Relaxed structures: Cu2HgSiTe4

In Cu2HgSiTe4, one Cu atom in 8 was replaced by Pd, Pt or Au. All runs used one cell of 32 atoms, in which the atoms and the lattice relaxed.

Cu2HgSiTe4 (I-42m), relaxed in GAM (VASP):
{"group": "I-42m", "cell": {"a": 6.36, "c": 12.122}, "sites": [["Cu", "4d", 0, 0.5, 0.25], ["Hg", "2a", 0, 0, 0], ["Si", "2b", 0, 0, 0.5], ["Te", "8i", 0.2218, 0.2218, 0.6317]]}

Cu2HgSiTe4 (I-42m), relaxed in PBE0-1/3+SOC (our DFT code):
{"group": "I-42m", "cell": {"a": 6.122, "c": 11.934}, "sites": [["Cu", "4d", 0, 0.5, 0.25], ["Hg", "2a", 0, 0, 0], ["Si", "2b", 0, 0, 0.5], ["Te", "8i", 0.2289, 0.2289, 0.6316]]}

Pd substituting for Cu in Cu2HgSiTe4 (I-42m), 1 in 8, relaxed in r2SCAN (our DFT code):
{"group": "I-4", "cell": {"a": 8.685, "c": 23.878}, "sites": [["Cu", "2b", 0, 0, 0.5], ["Cu", "2c", 0, 0.5, 0.25], ["Cu", "2d", 0, 0.5, 0.75], ["Cu", "4e", 0, 0, 0.2477], ["Cu", "4f", 0, 0.5, 0.0002], ["Hg", "8g", 0.2474, 0.2485, 0.3746], ["Pd", "2a", 0, 0, 0], ["Si", "8g", 0.2472, 0.7498, 0.3743], ["Te", "8g", 0.0193, 0.2537, 0.059], ["Te", "8g", 0.0203, 0.7524, 0.3059], ["Te", "8g", 0.0207, 0.7488, 0.8083], ["Te", "8g", 0.022, 0.2496, 0.5575]]}

Pd substituting for Cu in Cu2HgSiTe4 (I-42m), 1 in 8, relaxed in PBEsol (our DFT code):
{"group": "I-4", "cell": {"a": 8.609, "c": 23.693}, "sites": [["Cu", "2b", 0, 0, 0.5], ["Cu", "2c", 0, 0.5, 0.25], ["Cu", "2d", 0, 0.5, 0.75], ["Cu", "4e", 0, 0, 0.2476], ["Cu", "4f", 0, 0.5, 0.5001], ["Hg", "8g", 0.2471, 0.2479, 0.3745], ["Pd", "2a", 0, 0, 0], ["Si", "8g", 0.2473, 0.7494, 0.3744], ["Te", "8g", 0.0171, 0.2538, 0.0584], ["Te", "8g", 0.0189, 0.7487, 0.8078], ["Te", "8g", 0.019, 0.7524, 0.3052], ["Te", "8g", 0.0206, 0.2496, 0.5568]]}

Pd substituting for Cu in Cu2HgSiTe4 (I-42m), 1 in 8, relaxed in GAM (VASP):
{"group": "I-4", "cell": {"a": 8.975, "c": 24.459}, "sites": [["Cu", "2b", 0, 0, 0.5], ["Cu", "2c", 0, 0.5, 0.25], ["Cu", "2d", 0, 0.5, 0.75], ["Cu", "4e", 0, 0, 0.2484], ["Cu", "4f", 0, 0.5, 0.0008], ["Hg", "8g", 0.2483, 0.2485, 0.3745], ["Pd", "2a", 0, 0, 0], ["Si", "8g", 0.2479, 0.75, 0.3743], ["Te", "8g", 0.0266, 0.2516, 0.0604], ["Te", "8g", 0.0276, 0.7517, 0.308], ["Te", "8g", 0.0282, 0.7494, 0.8097], ["Te", "8g", 0.0292, 0.2497, 0.5593]]}

Pd substituting for Cu in Cu2HgSiTe4 (I-42m), 1 in 8, relaxed in r2SCAN+D3(BJ) (our DFT code):
{"group": "I-4", "cell": {"a": 8.631, "c": 23.73}, "sites": [["Cu", "2b", 0, 0, 0.5], ["Cu", "2c", 0, 0.5, 0.25], ["Cu", "2d", 0, 0.5, 0.75], ["Cu", "4e", 0, 0, 0.2476], ["Cu", "4f", 0, 0.5, 0], ["Hg", "8g", 0.2472, 0.2481, 0.3746], ["Pd", "2a", 0, 0, 0], ["Si", "8g", 0.2471, 0.7497, 0.3743], ["Te", "8g", 0.0188, 0.2541, 0.0591], ["Te", "8g", 0.0201, 0.7525, 0.3057], ["Te", "8g", 0.0204, 0.7487, 0.8083], ["Te", "8g", 0.0218, 0.2496, 0.5574]]}

Pt substituting for Cu in Cu2HgSiTe4 (I-42m), 1 in 8, relaxed in r2SCAN (our DFT code):
{"group": "I-4", "cell": {"a": 8.683, "c": 23.874}, "sites": [["Cu", "2b", 0, 0, 0.5], ["Cu", "2c", 0, 0.5, 0.25], ["Cu", "2d", 0, 0.5, 0.75], ["Cu", "4e", 0, 0, 0.2481], ["Cu", "4f", 0, 0.5, 0.5002], ["Hg", "8g", 0.2467, 0.2471, 0.3743], ["Pt", "2a", 0, 0, 0], ["Si", "8g", 0.2487, 0.7488, 0.3744], ["Te", "8g", 0.0169, 0.2525, 0.0584], ["Te", "8g", 0.0199, 0.7492, 0.8082], ["Te", "8g", 0.0215, 0.7519, 0.3061], ["Te", "8g", 0.0229, 0.2495, 0.5575]]}

Pt substituting for Cu in Cu2HgSiTe4 (I-42m), 1 in 8, relaxed in PBEsol (our DFT code):
{"group": "I-4", "cell": {"a": 8.608, "c": 23.712}, "sites": [["Cu", "2b", 0, 0, 0.5], ["Cu", "2c", 0, 0.5, 0.25], ["Cu", "2d", 0, 0.5, 0.75], ["Cu", "4e", 0, 0, 0.2479], ["Cu", "4f", 0, 0.5, 0.5007], ["Hg", "8g", 0.246, 0.7535, 0.626], ["Pt", "2a", 0, 0, 0], ["Si", "8g", 0.2485, 0.2514, 0.1256], ["Te", "8g", 0.0144, 0.2535, 0.0581], ["Te", "8g", 0.0183, 0.749, 0.8077], ["Te", "8g", 0.0202, 0.7521, 0.3053], ["Te", "8g", 0.0215, 0.2493, 0.5568]]}

Pt substituting for Cu in Cu2HgSiTe4 (I-42m), 1 in 8, relaxed in GAM (VASP):
{"group": "I-4", "cell": {"a": 8.975, "c": 24.416}, "sites": [["Cu", "2b", 0, 0, 0.5], ["Cu", "2c", 0, 0.5, 0.25], ["Cu", "2d", 0, 0.5, 0.75], ["Cu", "4e", 0, 0, 0.2491], ["Cu", "4f", 0, 0.5, 0.5001], ["Hg", "8g", 0.2474, 0.2475, 0.3743], ["Pt", "2a", 0, 0, 0], ["Si", "8g", 0.2488, 0.2498, 0.1254], ["Te", "8g", 0.0242, 0.2483, 0.0591], ["Te", "8g", 0.027, 0.7499, 0.8096], ["Te", "8g", 0.0291, 0.7507, 0.3085], ["Te", "8g", 0.0301, 0.2497, 0.5592]]}

Pt substituting for Cu in Cu2HgSiTe4 (I-42m), 1 in 8, relaxed in r2SCAN+D3(BJ) (our DFT code):
{"group": "I-4", "cell": {"a": 8.63, "c": 23.727}, "sites": [["Cu", "2b", 0, 0, 0.5], ["Cu", "2c", 0, 0.5, 0.25], ["Cu", "2d", 0, 0.5, 0.75], ["Cu", "4e", 0, 0, 0.2479], ["Cu", "4f", 0, 0.5, 0.5003], ["Hg", "8g", 0.2466, 0.2466, 0.3742], ["Pt", "2a", 0, 0, 0], ["Si", "8g", 0.2485, 0.7487, 0.3744], ["Te", "8g", 0.0163, 0.2531, 0.0585], ["Te", "8g", 0.0198, 0.749, 0.8082], ["Te", "8g", 0.0214, 0.752, 0.3059], ["Te", "8g", 0.0227, 0.2495, 0.5574]]}

Au substituting for Cu in Cu2HgSiTe4 (I-42m), 1 in 8, relaxed in r2SCAN (our DFT code):
{"group": "I-4", "cell": {"a": 8.741, "c": 23.756}, "sites": [["Au", "2a", 0, 0, 0], ["Cu", "2b", 0, 0, 0.5], ["Cu", "2c", 0, 0.5, 0.25], ["Cu", "2d", 0, 0.5, 0.75], ["Cu", "4e", 0, 0, 0.248], ["Cu", "4f", 0, 0.5, 0.5015], ["Hg", "8g", 0.2459, 0.7515, 0.6264], ["Si", "8g", 0.2475, 0.7515, 0.374], ["Te", "8g", 0.02, 0.2611, 0.0611], ["Te", "8g", 0.0213, 0.7523, 0.3057], ["Te", "8g", 0.0216, 0.7489, 0.8079], ["Te", "8g", 0.0218, 0.2492, 0.5575]]}

Au substituting for Cu in Cu2HgSiTe4 (I-42m), 1 in 8, relaxed in PBEsol (our DFT code):
{"group": "I-4", "cell": {"a": 8.671, "c": 23.548}, "sites": [["Au", "2a", 0, 0, 0], ["Cu", "2b", 0, 0, 0.5], ["Cu", "2c", 0, 0.5, 0.25], ["Cu", "2d", 0, 0.5, 0.75], ["Cu", "4e", 0, 0, 0.2479], ["Cu", "4f", 0, 0.5, 0.5016], ["Hg", "8g", 0.2457, 0.7517, 0.6265], ["Si", "8g", 0.2476, 0.7516, 0.374], ["Te", "8g", 0.0181, 0.2614, 0.0606], ["Te", "8g", 0.0197, 0.7523, 0.3051], ["Te", "8g", 0.0197, 0.7488, 0.8073], ["Te", "8g", 0.0201, 0.2491, 0.5569]]}

Au substituting for Cu in Cu2HgSiTe4 (I-42m), 1 in 8, relaxed in GAM (VASP):
{"group": "I-4", "cell": {"a": 9.037, "c": 24.36}, "sites": [["Au", "2a", 0, 0, 0], ["Cu", "2b", 0, 0, 0.5], ["Cu", "2c", 0, 0.5, 0.25], ["Cu", "2d", 0, 0.5, 0.75], ["Cu", "4e", 0, 0, 0.2486], ["Cu", "4f", 0, 0.5, 0.5014], ["Hg", "8g", 0.2476, 0.7505, 0.6262], ["Si", "8g", 0.2476, 0.7516, 0.374], ["Te", "8g", 0.028, 0.7521, 0.3078], ["Te", "8g", 0.0282, 0.2594, 0.0622], ["Te", "8g", 0.0287, 0.2493, 0.5595], ["Te", "8g", 0.0291, 0.7493, 0.8094]]}

Au substituting for Cu in Cu2HgSiTe4 (I-42m), 1 in 8, relaxed in r2SCAN+D3(BJ) (our DFT code):
{"group": "I-4", "cell": {"a": 8.688, "c": 23.598}, "sites": [["Au", "2a", 0, 0, 0], ["Cu", "2b", 0, 0, 0.5], ["Cu", "2c", 0, 0.5, 0.25], ["Cu", "2d", 0, 0.5, 0.75], ["Cu", "4e", 0, 0, 0.2478], ["Cu", "4f", 0, 0.5, 0.5016], ["Hg", "8g", 0.2456, 0.7515, 0.6264], ["Si", "8g", 0.2474, 0.7516, 0.374], ["Te", "8g", 0.0196, 0.2615, 0.0611], ["Te", "8g", 0.0209, 0.7524, 0.3056], ["Te", "8g", 0.0213, 0.7488, 0.8078], ["Te", "8g", 0.0216, 0.2491, 0.5574]]}

Au substituting for Cu in Cu2HgSiTe4 (I-42m), 1 in 8, relaxed in HSE06 (our DFT code):
{"group": "I-4", "cell": {"a": 8.734, "c": 23.942}, "sites": [["Au", "2a", 0, 0, 0], ["Cu", "2b", 0, 0, 0.5], ["Cu", "2c", 0, 0.5, 0.25], ["Cu", "2d", 0, 0.5, 0.75], ["Cu", "4e", 0, 0, 0.2482], ["Cu", "4f", 0, 0.5, 0.5016], ["Hg", "8g", 0.2464, 0.7515, 0.6264], ["Si", "8g", 0.2479, 0.7511, 0.3741], ["Te", "8g", 0.0204, 0.2598, 0.0617], ["Te", "8g", 0.0223, 0.7521, 0.3071], ["Te", "8g", 0.0223, 0.749, 0.8089], ["Te", "8g", 0.0225, 0.2491, 0.5588]]}

Au substituting for Cu in Cu2HgSiTe4 (I-42m), 1 in 8, relaxed in PBE0-1/3+SOC (our DFT code):
{"group": "I-4", "cell": {"a": 8.679, "c": 23.997}, "sites": [["Au", "2a", 0, 0, 0], ["Cu", "2b", 0, 0, 0.5], ["Cu", "2c", 0, 0.5, 0.25], ["Cu", "2d", 0, 0.5, 0.75], ["Cu", "4e", 0, 0, 0.2484], ["Cu", "4f", 0, 0.5, 0.5016], ["Hg", "8g", 0.2465, 0.7514, 0.6264], ["Si", "8g", 0.2483, 0.7509, 0.3743], ["Te", "8g", 0.0193, 0.259, 0.062], ["Te", "8g", 0.0215, 0.7491, 0.8095], ["Te", "8g", 0.0217, 0.7519, 0.3078], ["Te", "8g", 0.0218, 0.2491, 0.5594]]}
